Relaxed structures: HfZr7C4N

In HfZr7C4N, every N atom was replaced by O, P or As. Each began in the structure of HfZr7C4N, and the atoms and the lattice relaxed within its symmetry.

HfZr7C4N (R3m), relaxed in LDA (VASP):
{"group": "R3m", "cell": {"a": 6.532, "c": 15.891}, "sites": [["C", "3a", 0, 0, 0.0001], ["C", "9b", 0.0024, 0.5012, 0.9994], ["Hf", "3a", 0, 0, 0.2566], ["N", "3a", 0, 0, 0.5002], ["Zr", "3a", 0, 0, 0.7441], ["Zr", "9b", 0.0081, 0.504, 0.2532], ["Zr", "9b", 0.1705, 0.341, 0.0804]]}

HfZr7C4N (R3m), relaxed in MS-PBEl (VASP):
{"group": "R3m", "cell": {"a": 6.625, "c": 16.134}, "sites": [["C", "3a", 0, 0, 0.0001], ["C", "9b", 0.0027, 0.5014, 0.9994], ["Hf", "3a", 0, 0, 0.2574], ["N", "3a", 0, 0, 0.5002], ["Zr", "3a", 0, 0, 0.7433], ["Zr", "9b", 0.0083, 0.5042, 0.2538], ["Zr", "9b", 0.1707, 0.3413, 0.0798]]}

HfZr7C4O (R3m), relaxed in PBEsol (our DFT code):
{"group": "R3m", "cell": {"a": 6.563, "c": 15.921}, "sites": [["C", "3a", 0, 0, 0], ["C", "9b", 0.0022, 0.5011, 0.9995], ["Hf", "3a", 0, 0, 0.2551], ["O", "3a", 0, 0, 0.5002], ["Zr", "3a", 0, 0, 0.7454], ["Zr", "9b", 0.0047, 0.5023, 0.2542], ["Zr", "9b", 0.1688, 0.3376, 0.0794]]}

HfZr7C4O (R3m), relaxed in LDA (VASP):
{"group": "R3m", "cell": {"a": 6.525, "c": 15.822}, "sites": [["C", "3a", 0, 0, 0.0001], ["C", "9b", 0.0025, 0.5013, 0.9994], ["Hf", "3a", 0, 0, 0.2551], ["O", "3a", 0, 0, 0.5002], ["Zr", "3a", 0, 0, 0.7457], ["Zr", "9b", 0.0048, 0.5024, 0.2539], ["Zr", "9b", 0.1688, 0.3377, 0.0797]]}

HfZr7C4O (R3m), relaxed in MS-PBEl (VASP):
{"group": "R3m", "cell": {"a": 6.623, "c": 16.077}, "sites": [["C", "3a", 0, 0, 0.0002], ["C", "9b", 0.0029, 0.5014, 0.9993], ["Hf", "3a", 0, 0, 0.2561], ["O", "3a", 0, 0, 0.5002], ["Zr", "3a", 0, 0, 0.7448], ["Zr", "9b", 0.0042, 0.5021, 0.2547], ["Zr", "9b", 0.1686, 0.3372, 0.0789]]}

HfZr7C4O (R3m), relaxed in HSE06 (our DFT code):
{"group": "R3m", "cell": {"a": 6.599, "c": 16.018}, "sites": [["C", "3a", 0, 0, 0], ["C", "9b", 0.0019, 0.501, 0.9996], ["Hf", "3a", 0, 0, 0.256], ["O", "3a", 0, 0, 0.5002], ["Zr", "3a", 0, 0, 0.7443], ["Zr", "9b", 0.0053, 0.5026, 0.255], ["Zr", "9b", 0.169, 0.3381, 0.0786]]}

HfZr7C4P (R3m), relaxed in PBEsol (our DFT code):
{"group": "R3m", "cell": {"a": 6.67, "c": 16.986}, "sites": [["C", "3a", 0, 0, 0.0001], ["C", "9b", 0.0019, 0.501, 0.9995], ["Hf", "3a", 0, 0, 0.2602], ["P", "3a", 0, 0, 0.5001], ["Zr", "3a", 0, 0, 0.7406], ["Zr", "9b", 0.0033, 0.5017, 0.7397], ["Zr", "9b", 0.1682, 0.3363, 0.5938]]}

HfZr7C4P (R3m), relaxed in LDA (VASP):
{"group": "R3m", "cell": {"a": 6.634, "c": 16.897}, "sites": [["C", "3a", 0, 0, 0.9999], ["C", "9b", 0.1679, 0.3357, 0.3339], ["Hf", "3a", 0, 0, 0.7396], ["P", "3a", 0, 0, 0.4999], ["Zr", "3a", 0, 0, 0.2593], ["Zr", "9b", 0.0034, 0.5017, 0.7397], ["Zr", "9b", 0.1686, 0.3371, 0.5935]]}

HfZr7C4P (R3m), relaxed in MS-PBEl (VASP):
{"group": "R3m", "cell": {"a": 6.728, "c": 17.149}, "sites": [["C", "3a", 0, 0, 0.9998], ["C", "9b", 0.168, 0.336, 0.334], ["Hf", "3a", 0, 0, 0.7388], ["P", "3a", 0, 0, 0.4999], ["Zr", "3a", 0, 0, 0.26], ["Zr", "9b", 0.0024, 0.5012, 0.7393], ["Zr", "9b", 0.168, 0.3361, 0.5939]]}

HfZr7C4P (R3m), relaxed in HSE06 (our DFT code):
{"group": "R3m", "cell": {"a": 6.703, "c": 17.085}, "sites": [["C", "3a", 0, 0, 0.9999], ["C", "9b", 0.1675, 0.3349, 0.3337], ["Hf", "3a", 0, 0, 0.7395], ["P", "3a", 0, 0, 0.4999], ["Zr", "3a", 0, 0, 0.2601], ["Zr", "9b", 0.0021, 0.5011, 0.739], ["Zr", "9b", 0.1679, 0.3358, 0.5941]]}

HfZr7C4As (R3m), relaxed in PBEsol (our DFT code):
{"group": "R3m", "cell": {"a": 6.691, "c": 17.338}, "sites": [["As", "3a", 0, 0, 0.5001], ["C", "3a", 0, 0, 0.0001], ["C", "9b", 0.002, 0.501, 0.9995], ["Hf", "3a", 0, 0, 0.2616], ["Zr", "3a", 0, 0, 0.7392], ["Zr", "9b", 0.006, 0.503, 0.7375], ["Zr", "9b", 0.1695, 0.339, 0.596]]}

HfZr7C4As (R3m), relaxed in LDA (VASP):
{"group": "R3m", "cell": {"a": 6.656, "c": 17.252}, "sites": [["As", "3a", 0, 0, 0.5], ["C", "3a", 0, 0, 0.0001], ["C", "9b", 0.0024, 0.5012, 0.9994], ["Hf", "3a", 0, 0, 0.2618], ["Zr", "3a", 0, 0, 0.7393], ["Zr", "9b", 0.0064, 0.5032, 0.7376], ["Zr", "9b", 0.1697, 0.3394, 0.5959]]}

HfZr7C4As (R3m), relaxed in MS-PBEl (VASP):
{"group": "R3m", "cell": {"a": 6.748, "c": 17.482}, "sites": [["As", "3a", 0, 0, 0.4999], ["C", "3a", 0, 0, 0.9998], ["C", "9b", 0.168, 0.336, 0.334], ["Hf", "3a", 0, 0, 0.7375], ["Zr", "3a", 0, 0, 0.2612], ["Zr", "9b", 0.005, 0.5025, 0.7372], ["Zr", "9b", 0.1693, 0.3387, 0.596]]}

HfZr7C4As (R3m), relaxed in HSE06 (our DFT code):
{"group": "R3m", "cell": {"a": 6.726, "c": 17.423}, "sites": [["As", "3a", 0, 0, 0.4999], ["C", "3a", 0, 0, 0.9999], ["C", "9b", 0.1675, 0.335, 0.3337], ["Hf", "3a", 0, 0, 0.7381], ["Zr", "3a", 0, 0, 0.2613], ["Zr", "9b", 0.005, 0.5025, 0.7369], ["Zr", "9b", 0.1694, 0.3387, 0.5962]]}
